Magnetic moments of K3Mn2CoF9 (P-1)

The starting structure is that of RbCoF3 (P63/mmc), with the Co on one of its sites replaced by Mn, and Rb replaced by K.

VASP relaxed the atoms and the lattice in PBE+U, with PBE PAW potentials (F, K_sv, Mn_pv, Co), a 520 eV cutoff, Gaussian smearing of 0.05 eV, U = 3.9 eV on Mn d, U = 3.32 eV on Co d and 5×5×2 k-points along the computed cell's own vectors. The spins are collinear and spin–orbit coupling is left out, so no moment has an orbital part. An atom's moment is the part within a sphere round it, so the atoms' moments needn't add up to the cell's. In a test, such moments on V to Ni lay typically 0.2 to 0.4 μB from measured ordered moments. In a test, a search of spin orders like the one below ended with antiparallel spins for three in four known antiferromagnets, and with parallel ones for seven in eight ferromagnets.

Computing times, on virtual CPUs of a shared Intel Xeon server
Method | k-points | Work | Runs | Total CPU time
PBE+U (VASP) | 5×5×2 | 1 cell of 30 atoms, relaxed | 25 | 60 h
A total includes any relaxation, mostly from another method's geometry, and further runs for band edges, spin states, other properties or references, whose cells and meshes can differ.

The PBE+U formation energy is against the pure elements, each relaxed by the same method but with no U on Mn or Co. It includes the fitted corrections of Wang et al. (2021) that the Materials Project uses: −0.462 eV for each F, −1.668 eV for each Mn and −1.638 eV for each Co. In a test on known compounds, such values lay typically 0.05 eV per atom from measured enthalpies, and over 0.18 in one case of ten. It doesn't show whether the crystal is stable against other compounds.

Net spin moment of the 30-atom cell: PBE+U gives 0.00 μB
Formation energy: PBE+U gives −2.894 eV/atom
Volume: PBE+U gives 15.36 Å³ per atom

In PBE+U the state given has antiparallel spins that cancel, and a gap at the computed k-points. Its spins started with sizes of 5 μB on Mn and 4 μB on Co. The crystal was first relaxed from a start with parallel spins, and two other patterns of signs were then tried at that geometry. The lower lay 34 meV per atom of Co or Mn below the first state, so it was relaxed in its turn and was taken further. The first had parallel spins, with a net moment of 26.00 μB for this cell. An order that wasn't tried may lie lower. While the symmetry was kept, the lowest of these states had partly filled d levels and no gap. So it was relaxed again with no symmetry, which lets the d orbitals fill otherwise. That lowered it by 62 meV per atom, and gave the structure and values here. The orders weren't compared again. Any distortions of under 0.02 Å were then averaged out. The crystal started in the space group P63/mmc and ended in P-1. That change may belong to this one state at 0 K, and need not be seen in a sample.

The crystal is triclinic (P-1). Its 30-atom cell in extended XYZ format, in Å:
30
Lattice="5.9991 0.0002 -0.0153 -2.9994 5.2068 0.0312 -0.0378 0.067 14.7556" pbc="T T T"
F 1.708 2.722 3.602
F 0.166 5.123 11.038
F -1.598 4.695 13.435
F 4.288 0.768 6.386
F 1.445 0.992 1.092
F 1.516 4.276 13.669
F 1.77 4.147 8.649
F -1.327 4.5 8.375
F 3.089 3.646 6.095
F 1.253 2.545 11.159
F 3.32 3.464 1.091
F -0.359 1.803 13.67
F 4.484 2.377 3.73
F -1.523 2.891 11.031
F 1.191 1.121 6.112
F 2.795 0.144 3.723
F 4.559 0.572 1.326
F -0.128 1.622 8.667
K -2.995 5.218 3.715
K -0.068 3.535 5.852
K 2.91 1.826 13.224
K 0.051 3.442 1.537
K 3.029 1.732 8.909
K 2.956 5.256 11.077
Mn 3.05 1.721 2.225
Mn 0.025 3.485 9.615
Mn -0.089 3.547 12.536
Mn 2.936 1.782 5.146
Co 2.98 5.237 7.389
Co 2.961 5.271 14.766

Spin moments in μB, in the same order of atoms:
PBE+U: 0.00 0.00 0.00 0.00 0.00 0.00 0.00 0.00 0.00 0.00 0.00 0.00 0.00 0.00 0.00 0.00 0.00 0.00 0.00 0.00 0.00 0.00 0.00 0.00 4.65 −4.65 4.65 −4.65 2.77 −2.77